Monoclinic HfTi3V2Ta4C10 from first principles

This crystal was derived from Ti2VTa2C5 (R3m; itself made from TaC by substitution) by replacing 25% of the Ti by Hf in an ordered pattern.

How was it computed?
The DFT code relaxed the cell in r2SCAN, with the DFT code's soft PAW datasets, plane waves to 500 eV, Gaussian smearing of 0.1 eV. A copy was also relaxed with the hybrid HSE06.

Computing times, on virtual CPUs of a shared AMD EPYC server
Method | k-points | One run
r2SCAN | 10×6×3 | 4.2 min on 2 CPUs
r2SCAN+SOC | 10×6×3 | 5.2 min on 4 CPUs
HSE06 | 10×6×3 | 2.7 min on 12 CPUs
One run is the wall time to compute the 20-atom cell from scratch, at fixed geometry with those k-points, plus any analysis of its bands, orbitals and charges, which differs between methods.

The formation energy's elemental references include diamond-cubic C. HSE06 tends to make a metal's bands too wide and its moments too large, so a GGA is often nearer to measurement. The density of states is a broadened average over interpolated bands, and can be 20% or more from the value at the Fermi level itself.

Where are the atoms?
The crystal is monoclinic (Pm). Its primitive cell in POSCAR format:
HfTi3V2Ta4C10
1.0
1.5551 2.6935 0
4.6562 -2.6882 0.0012
1.5496 -0.8946 -12.6097
C Hf Ti V Ta
10 1 3 2 4
Direct
0.5 0.6025 0.6944
0 0.1011 0.6946
0 0.503 0.4897
0.5 0.0032 0.4898
0.5 0.3975 0.3058
0 0.8992 0.3055
0.5 0.7891 0.1097
0 0.3052 0.1076
0.5 0.2057 0.8991
0 0.6945 0.9008
0 0.9976 0.0068
0.5 0.4981 0.0076
0 0.5956 0.2084
0.5 0.099 0.209
0.5 0.7006 0.3971
0 0.2009 0.3974
0 0.4017 0.7984
0.5 0.8991 0.7982
0.5 0.3034 0.5903
0 0.8032 0.5898

What does the calculation predict?
Method | Formation energy (eV/atom) | Volume per atom (Å³) | Density of states within 0.4 eV of E_F (states/eV per atom)
r2SCAN | −0.827 | 10.54 | 0.32
HSE06 | −0.803 | 10.40 | 0.25

It has no band gap in r2SCAN, and the states at the Fermi level are mainly V d, Ta d and C p. It has none in HSE06 either.

What is known of its stability?
At 0 K, the machine-learned potential MACE-MPA-0 finds no imaginary vibration in a supercell of 80 atoms. Its r2SCAN energy of mixing from Ti2VTa2C5 and Hf2VTa2C5 in the R3m structure is +7 meV/atom.